Relaxed structures: Ga7P2As3Sb2

One point defect at a time was put into Ga7P2As3Sb2: As vacancy (site 3 of 3); Sb vacancy (site 1 of 2). The perfect cell has 28 atoms. Its lattice was held, and the atoms relaxed.

Ga7P2As3Sb2 (P1), relaxed in r2SCAN+rVV10:
28
Lattice="-1.128 4.0431 5.5915 1.128 4.0431 -5.5915 -14.444 -2.0215 -0.0124" pbc="T T T"
Ga -13.315 2.021 -5.566
Ga -9.087 2.022 -4.71
Ga -5.383 2.022 -3.982
As -9.521 4.043 -3.373
Ga -11.844 4.044 -2.563
As -5.747 4.043 -2.601
Sb -1.809 4.043 -1.827
Ga -7.942 0 -1.488
Ga -7.942 4.043 -1.488
Sb -12.053 2.022 -0.986
Ga -4.176 0 -0.728
Ga -4.176 4.043 -0.728
P -8.101 2.022 -0.167
P -8.101 6.065 -0.167
Ga -14.443 2.021 0.025
P -4.368 2.021 0.57
P -4.368 6.064 0.57
Ga -10.215 2.022 0.881
As -0.323 2.021 1.37
As -0.323 6.064 1.37
Ga -6.511 2.022 1.609
Ga -2.644 2.022 2.2
As -10.649 4.043 2.219
Ga -2.644 6.065 2.2
Ga -12.972 4.044 3.029
As -6.875 4.043 2.99
Sb -2.937 4.043 3.765
Sb -13.181 2.022 4.605

A neutral As vacancy (site 3 of 3) in Ga7P2As3Sb2 (P1), 28-atom cell, spin-polarized, relaxed in r2SCAN:
27
Lattice="-1.133 4.0574 5.6145 1.1328 4.0579 -5.615 -14.4951 -2.0284 -0.0101" pbc="T T T"
Ga -13.351 2.022 -5.583
Ga -9.065 2.038 -4.706
Ga -5.349 2.144 -3.925
As -9.292 4.054 -3.281
Ga -11.726 4.05 -2.528
Sb -2.136 4.037 -1.88
Ga -7.959 -0.034 -1.474
Ga -7.49 4.073 -1.371
Sb -12.18 2.012 -0.983
Ga -4.761 4.026 -0.946
Ga -4.181 -0.048 -0.713
P -8.134 2.004 -0.166
P -8.06 6.109 -0.102
Ga -0.176 4.039 -0.017
P -4.372 2.02 0.519
P -4.416 6.035 0.525
Ga -10.277 2.013 0.899
As -14.766 -0.012 1.399
As -0.353 6.075 1.368
Ga -6.489 2.201 1.495
Ga -2.647 2.011 2.22
As -10.678 4.057 2.239
Ga -2.697 6.081 2.174
Ga -13.025 4.044 3.041
As -6.887 4.079 3.022
Sb -2.938 4.059 3.777
Sb -13.193 2.027 4.652

A neutral As vacancy (site 3 of 3) in Ga7P2As3Sb2 (P1), 28-atom cell, spin-polarized, relaxed in PBEsol:
27
Lattice="-1.1299 4.047 5.5974 1.1297 4.0496 -5.5993 -14.4652 -2.0239 -0.0117" pbc="T T T"
Ga -13.327 2.033 -5.59
Ga -9.037 2.036 -4.693
Ga -5.334 2.094 -3.922
As -9.269 4.05 -3.271
Ga -11.695 4.047 -2.541
Sb -2.153 4.042 -1.883
Ga -7.932 -0.007 -1.456
Ga -7.479 4.052 -1.361
Sb -12.148 2.013 -0.975
Ga -4.781 4.035 -0.972
Ga -4.192 -0.008 -0.702
P -8.073 1.997 -0.128
P -8.037 6.099 -0.114
Ga -0.183 4.036 -0.041
P -4.392 2.044 0.517
P -4.402 6.035 0.502
Ga -10.228 2.012 0.888
As -14.738 -0.001 1.392
As -0.353 6.071 1.354
Ga -6.479 2.005 1.642
Ga -2.692 6.076 2.15
Ga -2.654 2.018 2.179
As -10.645 4.05 2.232
Ga -12.988 4.045 3.008
As -6.872 4.053 3.004
Sb -2.949 4.057 3.76
Sb -13.16 2.033 4.637

A neutral As vacancy (site 3 of 3) in Ga7P2As3Sb2 (P1), 28-atom cell, spin-polarized, relaxed in r2SCAN+rVV10:
27
Lattice="-1.128 4.0431 5.5915 1.128 4.0431 -5.5915 -14.444 -2.0215 -0.0124" pbc="T T T"
Ga -13.302 2.014 -5.562
Ga -9.03 2.03 -4.685
Ga -5.327 2.151 -3.898
As -9.253 4.041 -3.265
Ga -11.678 4.035 -2.52
Sb -2.138 4.022 -1.875
Ga -7.933 -0.033 -1.467
Ga -7.458 4.061 -1.37
Sb -12.141 2.004 -0.98
Ga -4.755 4.005 -0.958
Ga -4.169 -0.05 -0.708
P -8.104 1.999 -0.167
P -8.025 6.088 -0.099
Ga -0.183 4.023 -0.021
P -4.357 2.013 0.514
P -4.402 6.005 0.518
Ga -10.242 2.008 0.892
As -14.709 -0.012 1.393
As -0.353 6.052 1.362
Ga -6.468 2.179 1.501
Ga -2.634 2.005 2.208
As -10.641 4.043 2.23
Ga -2.687 6.058 2.16
Ga -12.98 4.028 3.023
As -6.864 4.067 3.009
Sb -2.928 4.045 3.763
Sb -13.142 2.021 4.634

A neutral Sb vacancy (site 1 of 2) in Ga7P2As3Sb2 (P1), 28-atom cell, relaxed in r2SCAN:
27
Lattice="-1.133 4.0574 5.6145 1.1328 4.0579 -5.615 -14.4951 -2.0284 -0.0101" pbc="T T T"
Ga -9.162 2.064 -4.733
Ga -5.398 2.038 -4.011
As -9.723 3.979 -3.293
As -5.732 4.057 -2.584
Ga -12.081 3.727 -2.376
Sb -1.499 4.085 -1.763
Ga -8.016 0.01 -1.48
Ga -7.995 4.04 -1.486
Ga -4.193 0.019 -0.746
Ga -4.037 4.069 -0.741
P -8.161 6.09 -0.161
P -8.379 2.021 -0.146
Ga -13.688 2.092 -0.083
Ga -0.016 0.081 0.055
P -4.422 2.04 0.567
P -4.351 6.107 0.57
Ga -10.681 1.984 0.883
As -14.737 0.109 1.322
As -0.269 6.088 1.273
Ga -6.648 2.035 1.595
Ga -2.621 2.041 2.17
As -10.767 4.111 2.238
Ga -2.605 6.111 2.201
Ga -13.083 4.049 2.999
As -6.942 4.074 3.005
Sb -2.944 4.073 3.758
Sb -13.262 1.993 4.612

A neutral Sb vacancy (site 1 of 2) in Ga7P2As3Sb2 (P1), 28-atom cell, relaxed in PBEsol:
27
Lattice="-1.1299 4.047 5.5974 1.1297 4.0496 -5.5993 -14.4652 -2.0239 -0.0117" pbc="T T T"
Ga -13.326 2.004 -5.559
Ga -9.16 2.016 -4.736
As -9.669 3.974 -3.326
As -5.712 4.033 -2.584
Ga -12.068 0.374 -2.379
Ga -12.006 3.788 -2.431
Sb -1.448 4.035 -1.725
Ga -8.045 0.014 -1.495
Ga -7.973 4.034 -1.48
Ga -4.191 -0.003 -0.761
Ga -4.011 4.037 -0.748
P -8.148 6.074 -0.172
Ga -13.544 1.998 -0.099
P -8.38 2.025 -0.145
P -4.415 2.011 0.561
P -4.341 6.071 0.557
Ga -10.663 2.042 0.915
As -14.713 0.041 1.284
As -14.686 3.96 1.278
Ga -6.645 2.023 1.584
Ga -6.521 6.065 1.584
Ga -2.558 6.08 2.131
Ga -2.618 2.006 2.154
As -10.87 4.137 2.286
As -6.95 4.057 2.99
Sb -2.931 4.055 3.746
Sb -13.222 2.044 4.539

A neutral Sb vacancy (site 1 of 2) in Ga7P2As3Sb2 (P1), 28-atom cell, relaxed in r2SCAN+rVV10:
27
Lattice="-1.128 4.0431 5.5915 1.128 4.0431 -5.5915 -14.444 -2.0215 -0.0124" pbc="T T T"
Ga -9.129 2.052 -4.716
Ga -5.376 2.029 -3.995
As -9.688 3.965 -3.285
As -5.71 4.04 -2.572
Ga -12.032 3.704 -2.373
Sb -1.471 4.067 -1.746
Ga -7.996 0.012 -1.476
Ga -7.969 4.024 -1.479
Ga -4.182 0.018 -0.745
Ga -4.012 4.051 -0.738
P -8.128 6.068 -0.164
P -8.373 2.014 -0.145
Ga -13.603 2.078 -0.07
Ga -0.011 0.073 0.051
P -4.412 2.03 0.565
P -4.331 6.084 0.567
Ga -10.69 1.979 0.86
As -14.681 0.106 1.31
As -0.258 6.059 1.268
Ga -6.638 2.026 1.586
Ga -2.612 2.03 2.161
As -10.737 4.096 2.227
Ga -2.586 6.088 2.188
Ga -13.043 4.086 3.011
As -6.922 4.059 2.991
Sb -2.934 4.057 3.741
Sb -13.209 1.99 4.581
